ZnCu4S4Te (I-4)

ZnCu4S4Te was derived from Zn5S4Te (I-4; itself made from ZnS by substitution) by replacing 80% of the Zn by Mg in an ordered pattern, then replacing Mg by Cu.

r2SCAN: meta-GGA DFT (our DFT code), gave the structure
PBEsol: plane-wave DFT (our DFT code), relaxed for itself
MACE-MPA-0: machine-learned potential, relaxed for itself
mBEEF: meta-GGA DFT (VASP), relaxed for itself

Computing times, on virtual CPUs of a shared AMD EPYC server
Method | k-points | One run
r2SCAN (our DFT code) | 6×6×6 | 83 s on 1 CPU
PBEsol (our DFT code) | 6×6×6 | 50 s on 1 CPU
rSCAN (VASP) | 6×6×6 | not given
mBEEF (VASP) | 6×6×6 | not given
HSE06 (VASP) | 4×4×4 | not given
MACE-MPA-0 | n/a | under 1 s on 1 CPU
One run is the wall time to compute the 10-atom cell from scratch, at fixed geometry with those k-points, plus any analysis of its bands, orbitals and charges, which differs between methods.

The formation energy's elemental references include the S8 molecule. mBEEF is a meta-GGA that was fitted to molecules, solids and adsorption together. The density of states is a broadened average over interpolated bands, and can be 20% or more from the value at the Fermi level itself.

Tetragonal, I-4 (No. 82), with a = 8.422 Å, c = 5.375 Å
S 8g (0.400, 0.298, 0.247)
Cu 8g (0.610, 0.219, 0.022)
Zn 2a (0, 0, 0)
Te 2c (0, 1/2, 1/4)

Property | Method and value
Formation energy (eV/atom) | r2SCAN gives −0.364, PBEsol gives −0.281, MACE-MPA-0 gives −0.266, mBEEF gives −0.280
Volume per atom (Å³) | r2SCAN gives 19.06, PBEsol gives 18.60, MACE-MPA-0 gives 19.76, mBEEF gives 19.29
Bulk modulus (GPa) | PBEsol gives 86, MACE-MPA-0 gives 69
Density of states at E_F (states/eV per atom) | r2SCAN gives 0.66, PBEsol gives 0.65, mBEEF gives 0.67
Shear modulus (GPa) | PBEsol gives 14, MACE-MPA-0 gives 17
Debye temperature from elasticity (K) | PBEsol gives 211, MACE-MPA-0 gives 232

It has no band gap in r2SCAN, and the states at the Fermi level are mainly S p, Cu d and Te p. The hybrid HSE06 in our DFT code has no result, as its relaxation didn't settle in 14 steps.

At 0 K, r2SCAN finds no imaginary vibration at the zone centre.